Monoclinic Pd2Cu3In2 from first principles

This crystal was derived from Pd2Au3In2 (C2/m) by replacing Au by Cu.

We optimised the atoms and lattice with plane-wave PBEsol, keeping the symmetry. For comparison we relaxed it with the machine-learned potential MACE-MPA-0 and the hybrid HSE06.

Computing times, on virtual CPUs of a shared AMD EPYC server
Method | k-points | One run
PBEsol | 9×9×5 | 56 s on 1 CPU
r2SCAN | 9×9×5 | 35 s on 1 CPU
HSE06 | 7×7×4 | 45 s on 4 CPUs
MACE-MPA-0 | n/a | under 1 s on 1 CPU
One run is the wall time to compute the 7-atom cell from scratch, at fixed geometry with those k-points, plus any analysis of its bands, orbitals and charges, which differs between methods.

HSE06 tends to make a metal's bands too wide and its moments too large, so a GGA is often nearer to measurement. The density of states is a broadened average over interpolated bands, and can be 20% or more from the value at the Fermi level itself.

Formation energy (eV/atom): PBEsol gives −0.219, MACE-MPA-0 gives −0.209, HSE06 gives −0.350
Volume per atom (Å³): PBEsol gives 14.83, MACE-MPA-0 gives 15.62, HSE06 gives 15.44
Bulk modulus (GPa): PBEsol gives 140, MACE-MPA-0 gives 111, HSE06 gives 117
Density of states at E_F (states/eV per atom): PBEsol gives 0.30
Shear modulus (GPa): PBEsol gives 33, MACE-MPA-0 gives 31, HSE06 gives 31
Debye temperature from elasticity (K): PBEsol gives 248, MACE-MPA-0 gives 242, HSE06 gives 241
Highest phonon at Γ (cm⁻¹): PBEsol gives 204, MACE-MPA-0 gives 181, HSE06 gives 193

It has no band gap in PBEsol.

At 0 K, PBEsol finds no imaginary vibration at the zone centre.

The crystal is monoclinic (C2/m). Its primitive cell in extended XYZ format, in Å:
7
Lattice="4.2519 -1.9519 0.0322 4.2519 1.9519 0.0322 -1.0804 0 6.246" pbc="T T T"
Pd 1.584 0 5.318
Pd 5.839 0 0.992
In 3.252 0 1.752
In 4.172 0 4.559
Cu 0 0 0
Cu 0.724 0 2.662
Cu 6.699 0 3.648